Relaxed structures: InAlPAs

Films of InAlPAs with (11-20) faces were cut to different thicknesses. Each has the bulk's composition, and bare surfaces. The in-plane lattice was held at the bulk's, and all atoms relaxed.

InAlPAs (R3m), relaxed in PBEsol (Quantum ESPRESSO):
{"group": "R3m", "cell": {"a": 4.08, "c": 40.046}, "sites": [["Al", "3a", 0, 0, 0.4349], ["Al", "3a", 0, 0, 0.9397], ["As", "3a", 0, 0, 0.2537], ["As", "3a", 0, 0, 0.496], ["In", "3a", 0, 0, 0.1881], ["In", "3a", 0, 0, 0.6876], ["P", "3a", 0, 0, 0.7514], ["P", "3a", 0, 0, 0.9985]]}

The (11-20) surface of InAlPAs (R3m), 4.1 Å film, relaxed in PBEsol (Quantum ESPRESSO):
16
Lattice="13.5547 0.0002 0 -1.2284 6.9598 0 0 0 15.0414" pbc="T T F"
As 6.998 0.155 6.081
P -0.423 3.711 6.248
As 3.046 1.989 6.269
P 9.261 5.406 6.471
Al 9.15 0.207 7.228
In 5.483 1.945 7.23
Al 1.683 3.768 7.25
In 11.64 5.44 7.276
Al 2.297 0.288 7.792
In 12.254 1.96 7.766
Al 8.535 3.687 7.813
In 4.869 5.425 7.811
P 9.876 1.926 8.571
P 0.191 0.231 8.793
As 2.432 5.469 8.772
As 6.384 3.635 8.96

The (11-20) surface of InAlPAs (R3m), 6.1 Å film, relaxed in PBEsol (Quantum ESPRESSO):
24
Lattice="13.5547 0.0002 0 -1.2284 6.9598 0 0 0 17.0828" pbc="T T F"
As 5.718 6.898 6.114
As 2.9 1.713 6.292
P -0.542 3.46 6.255
P 9.168 5.251 6.443
In 5.46 1.972 6.756
In 11.638 5.468 6.837
Al 1.67 3.714 6.937
Al 9.203 0.239 6.98
P 0.169 0.186 8.541
Al 2.489 0.709 8.541
P 9.861 1.929 8.541
In 12.42 2.37 8.541
As 6.379 3.648 8.541
Al 8.795 4.156 8.541
As 2.435 5.436 8.541
In 5.081 5.918 8.541
Al 9.203 0.239 10.103
Al 1.67 3.714 10.146
In 11.638 5.468 10.246
In 5.46 1.972 10.327
P 9.168 5.251 10.639
As 2.9 1.713 10.791
P -0.542 3.46 10.828
As 5.718 6.898 10.969

The (11-20) surface of InAlPAs (R3m), 8.2 Å film, relaxed in PBEsol (Quantum ESPRESSO):
32
Lattice="13.5547 0.0002 0 -1.2284 6.9598 0 0 0 19.1241" pbc="T T F"
As 5.746 6.925 6.009
P -0.552 3.467 6.203
As 2.909 1.714 6.295
P 9.172 5.253 6.516
In 5.461 1.898 6.876
Al 1.621 3.654 7.026
In 11.634 5.411 6.995
Al 9.148 0.191 7.103
In 4.996 5.777 8.275
Al 2.46 0.608 8.449
In 12.369 2.28 8.372
Al 8.756 4.064 8.508
P 0.142 0.14 8.64
P 9.842 1.875 8.603
As 6.346 3.581 8.635
As 2.396 5.364 8.579
As 6.96 0.101 10.489
As 3.011 1.884 10.545
P -0.472 3.619 10.484
P 9.228 5.355 10.521
Al 9.371 0.584 10.616
Al 1.846 4.088 10.675
In 5.61 2.297 10.849
In 11.755 5.76 10.752
Al 8.534 3.671 12.021
Al 2.235 0.174 12.098
In 12.248 1.931 12.129
In 4.847 5.378 12.248
P 9.786 1.774 12.608
As 2.295 5.194 12.829
P -1.166 6.947 12.921
As 6.36 3.445 13.115

The (11-20) surface of InAlPAs (R3m), 10.2 Å film, relaxed in PBEsol (Quantum ESPRESSO):
40
Lattice="13.5547 0.0002 0 -1.2284 6.9598 0 0 0 21.1655" pbc="T T F"
As 5.743 6.864 6.043
P -0.572 3.413 6.237
As 2.879 1.671 6.301
P 9.145 5.224 6.548
In 5.44 1.861 6.78
In 11.61 5.376 6.94
Al 1.612 3.627 7.012
Al 9.142 0.176 7.124
In 5.002 5.78 8.359
P 0.135 0.132 8.54
Al 2.449 0.587 8.477
In 12.371 2.284 8.457
As 6.353 3.575 8.474
P 9.842 1.868 8.626
Al 8.756 4.054 8.565
As 2.394 5.351 8.55
As 6.949 0.058 10.583
Al 9.371 0.54 10.583
As 2.966 1.814 10.583
In 5.56 2.27 10.583
P -0.511 3.568 10.583
Al 1.825 4.027 10.583
P 9.219 5.303 10.583
In 11.752 5.758 10.583
P 9.842 1.868 12.539
P 0.135 0.132 12.626
Al 8.756 4.054 12.6
As 2.394 5.351 12.615
Al 2.449 0.587 12.688
In 12.371 2.284 12.708
As 6.353 3.575 12.692
In 5.002 5.78 12.806
Al 9.142 0.176 14.042
Al 1.612 3.627 14.154
In 11.61 5.376 14.226
In 5.44 1.861 14.386
P 9.145 5.224 14.617
As 2.879 1.671 14.864
P -0.572 3.413 14.928
As 5.743 6.864 15.122
